Relaxed structures: HfSnS3Te

One point defect at a time was put into HfSnS3Te: Sn-on-S antisite (site 2 of 6); Hf vacancy (5-fold site); Hf vacancy (4-fold site). The perfect cell has 24 atoms. Its lattice was held, and the atoms relaxed.

HfSnS3Te (Cm), relaxed in r2SCAN+D3(BJ):
{"group": "Cm", "cell": {"a": 25.43, "b": 3.753, "c": 6.455, "beta": 101.66}, "sites": [["Hf", "2a", 0.1958, 0, 0.8776], ["Hf", "2a", 0.1963, 0.5, 0.3901], ["S", "2a", 0.1401, 0, 0.504], ["S", "2a", 0.2495, 0, 0.2566], ["S", "2a", 0.2506, 0.5, 0.766], ["S", "2a", 0.3719, 0, 0.0273], ["S", "2a", 0.3728, 0.5, 0.5296], ["S", "2a", 0.4874, 0.5, 0.9574], ["Sn", "2a", 0.4297, 0.5, 0.2381], ["Sn", "2a", 0.431, 0, 0.7454], ["Te", "2a", 0.0053, 0.5, 0.4655], ["Te", "2a", 0.1197, 0.5, 0.9924]]}

HfSnS3Te (Cm), relaxed in rVV10:
{"group": "Cm", "cell": {"a": 25.506, "b": 3.761, "c": 6.594, "beta": 102.22}, "sites": [["Hf", "2a", 0.3029, 0, 0.6106], ["Hf", "2a", 0.3037, 0.5, 0.1247], ["S", "2a", 0.0109, 0, 0.0343], ["S", "2a", 0.1289, 0, 0.4656], ["S", "2a", 0.1312, 0.5, 0.9798], ["S", "2a", 0.2484, 0, 0.2357], ["S", "2a", 0.2497, 0.5, 0.746], ["S", "2a", 0.3601, 0.5, 0.4991], ["Sn", "2a", 0.0682, 0.5, 0.2521], ["Sn", "2a", 0.0732, 0, 0.7651], ["Te", "2a", 0.3814, 0, 0.0111], ["Te", "2a", 0.4913, 0, 0.5259]]}

A neutral Sn-on-S antisite (site 2 of 6) in HfSnS3Te (Cm), 24-atom cell, relaxed in r2SCAN+D3(BJ):
24
Lattice="0 7.5066 0 1.7785 3.7533 -6.2047 -11.2629 -1.8766 -5.9011" pbc="T T T"
S -6.86 3.917 -10.43
S -6.505 7.465 -10.259
Sn -8.418 5.835 -9.8
Sn -8.826 2.078 -9.693
Sn -6.625 1.248 -8.034
S -4.261 3.677 -7.536
S -4.179 7.381 -7.538
S -7.605 6.439 -7.265
Sn -9.006 3.814 -6.658
Sn -9.756 -0.057 -6.534
Hf -3.252 1.804 -6.06
S -10.908 2.077 -6.084
Hf -3.289 5.52 -6.06
S -11.002 5.428 -5.937
S -2.2 3.663 -4.719
S -2.253 7.416 -4.719
S -5.188 1.794 -4.421
S -5.206 5.531 -4.395
Te 0.618 5.955 -3.408
Te 0.509 1.913 -3.332
Hf -4.168 -0.084 -3.065
Hf -4.124 3.656 -3.068
Te -2.654 5.543 -1.471
Te -2.65 1.781 -1.449

A neutral Sn-on-S antisite (site 2 of 6) in HfSnS3Te (Cm), 24-atom cell, relaxed in rVV10:
24
Lattice="0 7.5228 0 1.7978 3.7614 -6.3438 -11.2554 -1.8807 -5.9961" pbc="T T T"
S -6.757 3.952 -10.638
S -6.464 7.615 -10.377
Sn -8.707 2.126 -9.862
Sn -8.328 5.873 -9.922
Sn -6.568 1.263 -7.973
S -4.246 3.646 -7.751
S -4.15 7.368 -7.75
S -7.566 6.419 -7.292
Sn -9.065 3.822 -6.729
Sn -9.79 -0.029 -6.642
Hf -3.199 1.777 -6.229
Hf -3.277 5.499 -6.234
S -11.005 2.095 -6.084
S -11.087 5.478 -5.984
S -2.157 3.647 -4.866
S -2.212 7.393 -4.863
S -5.201 1.771 -4.59
S -5.224 5.519 -4.562
Te 0.471 1.963 -3.383
Te 0.575 5.99 -3.395
Hf -4.174 -0.112 -3.192
Hf -4.126 3.641 -3.208
Te -2.619 5.524 -1.569
Te -2.635 1.759 -1.539

A neutral Hf vacancy (5-fold site) in HfSnS3Te (Cm), 24-atom cell, relaxed in r2SCAN+D3(BJ):
23
Lattice="0 7.5066 0 1.7785 3.7533 -6.2047 -11.2629 -1.8766 -5.9011" pbc="T T T"
S -9.26 5.318 -11.74
S -9.269 1.889 -11.354
S -6.474 7.335 -10.524
S -6.444 3.818 -10.256
Sn -7.616 1.782 -9.598
Sn -8.128 5.739 -9.529
S -4.056 7.634 -7.75
S -4.063 3.806 -7.735
S -7.735 1.717 -7.216
S -7.61 5.553 -7.086
Sn -9.721 3.661 -6.684
Hf -3.339 5.718 -6.466
Sn -9.426 -0.195 -6.424
S -2.073 7.521 -4.951
S -2.012 4.018 -4.877
S -4.938 1.99 -4.678
S -5.083 5.731 -4.624
Te -0.811 5.842 -3.753
Hf -4.188 0.188 -3.287
Hf -4.15 3.784 -3.284
Te 0.624 8.864 -3.038
Te -2.554 1.982 -1.71
Te -2.505 5.767 -1.592

A neutral Hf vacancy (5-fold site) in HfSnS3Te (Cm), 24-atom cell, relaxed in rVV10:
23
Lattice="0 7.5228 0 1.7978 3.7614 -6.3438 -11.2554 -1.8807 -5.9961" pbc="T T T"
S -9.314 5.342 -11.936
S -9.305 1.867 -11.491
S -6.347 3.843 -10.465
Sn -7.549 1.803 -9.768
Sn -8.065 5.743 -9.689
S -4.045 3.789 -7.906
S -4.012 7.66 -7.917
S -7.703 1.742 -7.347
S -7.564 5.521 -7.191
Sn -9.743 3.663 -6.782
Hf -3.34 5.714 -6.595
Sn -9.449 -0.201 -6.532
S -2.079 7.545 -5.071
S -2 4.03 -4.976
S -4.973 1.989 -4.789
S -5.118 5.733 -4.742
S -8.181 3.595 -4.378
Te -0.705 5.906 -3.812
Hf -4.214 0.175 -3.382
Hf -4.147 3.79 -3.384
Te 0.576 8.903 -3.142
Te -2.519 1.978 -1.743
Te -2.509 5.789 -1.626

A neutral Hf vacancy (4-fold site) in HfSnS3Te (Cm), 24-atom cell, relaxed in r2SCAN+D3(BJ):
23
Lattice="0 7.5066 0 1.7785 3.7533 -6.2047 -11.2629 -1.8766 -5.9011" pbc="T T T"
S -6.568 3.786 -10.497
S -6.554 7.5 -10.486
Sn -8.218 1.89 -9.888
Sn -8.255 5.639 -9.902
S -4.406 3.778 -7.564
S -4.221 7.603 -7.606
S -7.428 1.873 -7.408
S -7.438 5.657 -7.443
Sn -9.114 0.013 -6.756
Sn -9.084 3.744 -6.734
Te -0.87 4.685 -6.486
Hf -3.526 1.829 -6.066
S -10.802 1.859 -6.126
S -10.723 5.616 -6.13
Hf -3.767 5.757 -6.113
S -2.395 3.947 -4.767
S -2.415 7.478 -4.73
S -5.485 5.707 -4.454
S -5.121 2.044 -4.271
Te 0.92 9.404 -3.471
Te 0.931 5.634 -3.411
Hf -4.502 -0.036 -3.231
Te -2.726 5.931 -1.438

A neutral Hf vacancy (4-fold site) in HfSnS3Te (Cm), 24-atom cell, relaxed in rVV10:
23
Lattice="0 7.5228 0 1.7978 3.7614 -6.3438 -11.2554 -1.8807 -5.9961" pbc="T T T"
S -6.477 3.8 -10.683
S -6.466 7.48 -10.65
Sn -8.212 5.631 -10.058
Sn -8.135 1.88 -10.025
S -4.383 3.799 -7.788
S -4.218 7.633 -7.812
S -7.379 1.86 -7.452
S -7.399 5.657 -7.53
Sn -9.13 -0.004 -6.837
Sn -9.081 3.732 -6.808
Te -0.818 4.78 -6.666
Hf -3.769 5.776 -6.292
S -10.86 1.849 -6.176
Hf -3.505 1.848 -6.24
S -10.756 5.593 -6.169
S -2.364 3.961 -4.929
S -2.382 7.501 -4.889
S -5.483 5.705 -4.58
S -5.083 2.095 -4.393
Te 0.797 9.405 -3.48
Hf -4.493 -0.029 -3.354
Te 0.835 5.628 -3.432
Te -2.689 5.977 -1.517
